Crystal record: ZrSi5N8 (R-3m)

This crystal was built from GeSi5N8 (R-3m; itself made from Si3N4 by substitution) by replacing Ge by Zr.

PBE: plane-wave DFT (VASP), gave the structure
PBE0@PBE: hybrid DFT (GPAW), at the PBE geometry
PET-OMat-S: machine-learned potential, relaxed for itself
r2SCAN+rVV10: meta-GGA DFT (VASP), at the PBE geometry

Band gap (eV): PBE gives 1.59, PBE0@PBE gives 3.71, r2SCAN+rVV10 gives 2.10
Formation energy (eV/atom): PBE gives −0.808, PET-OMat-S gives −0.867
Volume per atom (Å³): PBE gives 9.42, PET-OMat-S gives 9.42
Mean static permittivity: PBE gives 27.2
Bulk modulus (GPa): PBE gives 239, PET-OMat-S gives 239
Harmonic-mean electron mass (m_e): PBE gives 0.485
Harmonic-mean hole mass (m_e): PBE gives 0.63
Mean electronic permittivity: PBE gives 6.49
Shear modulus (GPa): PBE gives 175, PET-OMat-S gives 185

In PBE the gap is direct; the valence edge is mainly N p; the conduction edge is mainly Zr d and Si s. The tight-binding model GFN1-xTB disagrees on the harmonic-mean hole mass, giving 0.99 m_e.

At 0 K, PBE finds no imaginary vibration at the zone centre.

{"space_group": "R-3m (No. 166, hexagonal axes)", "abc_angstrom": [5.679, 5.679, 14.164], "angles": [90, 90, 120], "sites": [["N", "6c", 0, 0, 0.2416], ["N", "18h", 0.1659, 0.3319, 0.0937], ["Si", "9d", 0, 0.5, 0.5], ["Si", "6c", 0, 0, 0.3819], ["Zr", "3a", 0, 0, 0]]}

Zr has 6 N at 2.10 Å.

Computing times, on virtual CPUs of a shared server
Method | k-points | One run
PBE (VASP) | 6×6×6 | not given
r2SCAN+rVV10 (VASP) | 6×6×6 | not given
PBE0@PBE (GPAW) | 4×4×4 | 8.9 min on 4 CPUs
PET-OMat-S | n/a | under 1 s on 1 CPU
One run is the wall time to compute the 14-atom cell from scratch, at fixed geometry with those k-points, plus any analysis of its bands, orbitals and charges, which differs between methods.